Crystal record: Hf3Ni2SiGe3 (Cm)

Hf3Ni2SiGe3 was derived from Hf3Ni2Si4 (C2/m) by replacing 75% of the Si by Ge in an ordered pattern.

r2SCAN: meta-GGA DFT, gave the structure
HSE06: hybrid DFT, relaxed for itself
PBEsol: plane-wave DFT, relaxed for itself

Computing times, on virtual CPUs of a shared AMD EPYC server
Method | k-points | One run
r2SCAN | 9×9×4 | 3.2 min on 1 CPU
PBEsol | 9×9×4 | 1.9 min on 1 CPU
HSE06 | 9×9×4 | 3.9 min on 8 CPUs
One run is the wall time to compute the 9-atom cell from scratch, at fixed geometry with those k-points, plus any analysis of its bands, orbitals and charges, which differs between methods.

The properties listed below are for a state with no moment on Ni. HSE06 tends to make a metal's bands too wide and its moments too large, so a GGA is often nearer to measurement. The density of states is a broadened average over interpolated bands, and can be 20% or more from the value at the Fermi level itself.

Property | Method and value
Formation energy (eV/atom) | r2SCAN gives −0.625, HSE06 gives −0.677, PBEsol gives −0.682
Volume per atom (Å³) | r2SCAN gives 15.67, HSE06 gives 15.71, PBEsol gives 15.44
Density of states within 0.4 eV of E_F (states/eV per atom) | r2SCAN gives 0.37, HSE06 gives 0.28, PBEsol gives 0.38

It has no band gap in r2SCAN, and the states at the Fermi level are mainly Hf d and Ni d. It has none in HSE06 either.

At 0 K, the machine-learned potential PET-OMat-S finds no imaginary vibration in a supercell of 72 atoms. Its r2SCAN energy of mixing from Hf3Ni2Si4 and Hf3Ni2Ge4 in the C2/m structure is +4 meV/atom.

{"space_group": "Cm (No. 8)", "abc_angstrom": [9.702, 4.013, 7.711], "angles": [90, 110.09, 90], "sites": [["Ge", "2a", 0.905, 0, 0.5901], ["Ge", "2a", 0.0944, 0, 0.4105], ["Si", "2a", 0.7177, 0, 0.0686], ["Ge", "2a", 0.2854, 0, 0.9351], ["Ni", "2a", 0.6652, 0, 0.3221], ["Ni", "2a", 0.3304, 0, 0.6667], ["Hf", "2a", 0.0032, 0, 0.004], ["Hf", "2a", 0.6314, 0, 0.6933], ["Hf", "2a", 0.3673, 0, 0.3095]]}